VSn3S7Se (P3m1)

This crystal was built from TiSn3S7Se (P3m1; itself made from SnS2 by substitution) by replacing Ti by V.

We optimised the atoms and lattice with plane-wave PBE+D3(BJ) in VASP, keeping the symmetry.

Computing times, on virtual CPUs of a shared server
Method | k-points | One run
PBE+D3(BJ) (VASP) | 10×10×1 | 7.8 min on 2 CPUs
r2SCAN+rVV10 (VASP) | 10×10×1 | 27 min on 8 CPUs
One run is the wall time to compute the 12-atom cell from scratch, at fixed geometry with those k-points, plus any analysis of its bands, orbitals and charges, which differs between methods.

A machine-learned potential finds that this structure, once disturbed, distorts and gains at least 6 meV per atom. The density of states is a broadened average over interpolated bands, and can be 20% or more from the value at the Fermi level itself. The formation energy's elemental references include the S8 molecule. The spins were started parallel, and another order may lie lower.

The crystal is trigonal (P3m1). Its primitive cell in extended XYZ format, in Å:
12
Lattice="3.1089 0 -1.7949 -3.1089 0 -1.7949 0 23.3037 0" pbc="T T T"
S -1.036 20.25 -1.795
S 1.036 23.26 -1.795
S 1.036 17.38 -1.795
S 0 2.848 0
S -1.036 8.756 -1.795
S 1.036 11.768 -1.795
S 1.036 5.859 -1.795
V -1.036 16.17 -1.795
Se 0 14.645 0
Sn 0 21.753 0
Sn -1.036 4.351 -1.795
Sn 0 10.26 0

Property | PBE+D3(BJ)
Formation energy (eV/atom) | −0.556
Spin moment per atom (μB) | 0.09
Volume per atom (Å³) | 21.67
Density of states within 0.4 eV of E_F (states/eV per atom) | 0.22

It has no band gap in PBE+D3(BJ), and the states at the Fermi level are mainly V d.